Relaxed structures: YNiAu

In YNiAu, one Au atom in 8 was replaced by Ag or In. All runs used one cell of 24 atoms, in which the atoms and the lattice relaxed.

YNiAu (P21/c), relaxed in HSE06:
{"group": "P2_1/c", "cell": {"a": 6.251, "b": 5.261, "c": 7.321, "beta": 111.25}, "sites": [["Au", "4e", 0.4121, 0.0921, 0.797], ["Ni", "4e", 0.1651, 0.1208, 0.0183], ["Y", "4e", 0.1897, 0.6127, 0.8747]]}

YNiAu (P21/c), relaxed in HISS:
{"group": "P2_1/c", "cell": {"a": 6.294, "b": 5.235, "c": 7.282, "beta": 111.16}, "sites": [["Au", "4e", 0.4142, 0.0913, 0.7977], ["Ni", "4e", 0.1649, 0.1217, 0.0181], ["Y", "4e", 0.1896, 0.6116, 0.8744]]}

Ag substituting for Au in YNiAu (P21/c), 1 in 8, relaxed in r2SCAN:
24
Lattice="3.4013 0.0131 6.9095 -6.1135 5.298 0.0105 -6.1191 -5.3045 -0.0067" pbc="T T T"
Ni -11.257 0.624 0.139
Ni -5.159 0.618 0.131
Y -7.618 -3.254 0.891
Y -7.634 2.041 0.866
Au -9.154 -0.504 1.416
Au -3.041 -0.503 1.392
Au -4.433 2.145 2.033
Au -4.439 -3.161 2.052
Y -5.956 -0.609 2.588
Y 0.148 -0.61 2.568
Ni -2.332 -2.011 3.32
Ni -2.329 3.278 3.334
Ni -6.517 -3.277 3.602
Ni -6.508 2.039 3.592
Y -8.943 0.614 4.303
Y -2.875 0.621 4.318
Au -4.41 -2.184 4.885
Au -4.416 3.195 4.874
Au -5.786 0.508 5.488
Ag 0.357 0.509 5.522
Y -1.234 -2.045 6.052
Y -1.21 3.277 6.055
Ni -3.685 -0.621 6.765
Ni 2.457 -0.611 6.774

Ag substituting for Au in YNiAu (P21/c), 1 in 8, relaxed in PBEsol:
24
Lattice="3.4003 0.0106 6.845 -6.0851 5.2336 -0.0046 -6.0892 -5.2383 -0.0187" pbc="T T T"
Ni -11.206 0.622 0.11
Ni -5.131 0.616 0.117
Y -7.592 2.025 0.835
Y -7.576 -3.206 0.856
Au -9.127 -0.489 1.375
Au -3.042 -0.487 1.37
Au -4.394 -3.111 2.025
Au -4.389 2.129 2.01
Y 0.149 -0.593 2.549
Y -5.927 -0.592 2.554
Ni -2.312 -1.984 3.283
Ni -2.309 3.241 3.295
Ni -6.476 -3.241 3.546
Ni -6.47 2.008 3.537
Y -8.894 0.598 4.238
Y -2.848 0.602 4.262
Au -4.394 -2.159 4.817
Au -4.4 3.138 4.808
Au -5.73 0.492 5.425
Ag 0.381 0.495 5.466
Y -1.212 -2.028 5.989
Y -1.196 3.226 5.992
Ni -3.651 -0.618 6.691
Ni 2.456 -0.611 6.711

Ag substituting for Au in YNiAu (P21/c), 1 in 8, relaxed in HSE06:
24
Lattice="3.5638 0.0138 6.8557 -6.2714 5.2489 -0.0551 -6.2791 -5.2575 -0.0725" pbc="T T T"
Ni -11.558 0.63 0.005
Ni -5.297 0.629 0.069
Y -7.801 -3.213 0.797
Y -7.819 2.032 0.772
Au -9.413 -0.492 1.285
Au -3.14 -0.488 1.337
Au -4.499 -3.122 1.991
Au -4.487 2.138 1.974
Y -6.089 -0.59 2.488
Y 0.169 -0.595 2.531
Ni -2.347 -1.981 3.266
Ni -2.344 3.263 3.278
Ni -6.652 -3.263 3.468
Ni -6.643 2.001 3.462
Y -9.123 0.598 4.152
Y -2.895 0.602 4.231
Au -4.51 3.144 4.748
Au -4.505 -2.167 4.758
Au -5.845 0.49 5.369
Ag 0.455 0.497 5.465
Y -1.205 -2.04 5.96
Y -1.188 3.24 5.963
Ni -3.699 -0.629 6.649
Ni 2.595 -0.621 6.72

In substituting for Au in YNiAu (P21/c), 1 in 8, relaxed in r2SCAN:
24
Lattice="3.397 0.0424 6.9539 -6.1032 5.3023 0.0315 -6.1295 -5.3331 -0.0203" pbc="T T T"
Ni -11.258 0.606 0.145
Ni -5.13 0.602 0.125
Y -7.617 -3.252 0.934
Y -7.639 2.031 0.877
Au -9.162 -0.52 1.428
Au -3.029 -0.513 1.427
Au -4.447 -3.179 2.048
Au -4.429 2.142 2.05
Y 0.139 -0.635 2.533
Y -5.937 -0.622 2.631
Ni -2.348 -2.027 3.342
Ni -2.328 3.309 3.377
Ni -6.523 -3.285 3.603
Ni -6.508 2.026 3.612
Y -8.919 0.619 4.303
Y -2.877 0.634 4.368
Au -4.406 -2.178 4.949
Au -4.431 3.209 4.917
Au -5.773 0.518 5.537
In 0.345 0.549 5.55
Y -1.288 -2.083 6.084
Y -1.227 3.341 6.109
Ni -3.677 -0.601 6.848
Ni 2.442 -0.55 6.783

In substituting for Au in YNiAu (P21/c), 1 in 8, relaxed in PBEsol:
24
Lattice="3.3973 0.0362 6.888 -6.0783 5.2358 0.0144 -6.1026 -5.2639 -0.0291" pbc="T T T"
Ni -11.212 0.607 0.117
Ni -5.113 0.601 0.113
Y -7.604 2.014 0.845
Y -7.576 -3.201 0.906
Au -9.139 -0.505 1.389
Au -3.033 -0.497 1.405
Au -4.403 -3.128 2.03
Au -4.383 2.125 2.023
Y 0.138 -0.617 2.507
Y -5.911 -0.602 2.594
Ni -2.325 -2 3.309
Ni -2.31 3.268 3.338
Ni -6.486 -3.249 3.552
Ni -6.469 1.996 3.556
Y -8.867 0.6 4.237
Y -2.855 0.612 4.309
Au -4.419 3.15 4.844
Au -4.393 -2.157 4.877
Au -5.722 0.499 5.472
In 0.368 0.527 5.496
Y -1.269 -2.065 6.025
Y -1.214 3.283 6.046
Ni 2.446 -0.559 6.721
Ni -3.649 -0.603 6.768

In substituting for Au in YNiAu (P21/c), 1 in 8, relaxed in HSE06:
24
Lattice="3.5372 0.0524 6.9239 -6.2355 5.2456 -0.0192 -6.2677 -5.2816 -0.0842" pbc="T T T"
Ni -11.512 0.611 0.029
Ni -5.244 0.606 0.064
Y -7.801 2.023 0.796
Y -7.769 -3.2 0.856
Au -9.389 -0.506 1.32
Au -3.115 -0.487 1.376
Au -4.5 -3.133 1.998
Au -4.468 2.137 2.006
Y 0.151 -0.616 2.5
Y -6.045 -0.598 2.555
Ni -2.365 -1.992 3.296
Ni -2.331 3.291 3.345
Ni -6.634 -3.281 3.509
Ni -6.622 1.987 3.502
Y -9.071 0.604 4.181
Y -2.89 0.615 4.311
Au -4.519 3.169 4.814
Au -4.485 -2.164 4.854
Au -5.817 0.504 5.447
In 0.432 0.537 5.526
Y -1.268 -2.067 6.003
Y -1.203 3.301 6.051
Ni 2.561 -0.546 6.743
Ni -3.691 -0.601 6.766

In substituting for Au in YNiAu (P21/c), 1 in 8, relaxed in HISS:
24
Lattice="3.5844 0.0575 6.9057 -6.2762 5.2177 -0.0367 -6.3092 -5.254 -0.1096" pbc="T T T"
Ni -11.587 0.613 -0.01
Ni -5.275 0.605 0.042
Y -7.816 -3.174 0.825
Y -7.851 2.019 0.766
Au -9.459 -0.499 1.277
Au -3.14 -0.476 1.353
Au -4.516 -3.111 1.977
Au -4.481 2.132 1.989
Y -6.072 -0.586 2.522
Y 0.157 -0.607 2.487
Ni -2.37 -1.973 3.27
Ni -2.329 3.279 3.327
Ni -6.664 -3.274 3.479
Ni -6.656 1.975 3.463
Y -9.119 0.598 4.132
Y -2.892 0.609 4.286
Au -4.507 -2.156 4.813
Au -4.543 3.155 4.771
Au -5.823 0.502 5.407
In 0.465 0.533 5.513
Y -1.256 -2.059 5.962
Y -1.188 3.283 6.022
Ni -3.691 -0.597 6.724
Ni 2.602 -0.537 6.717
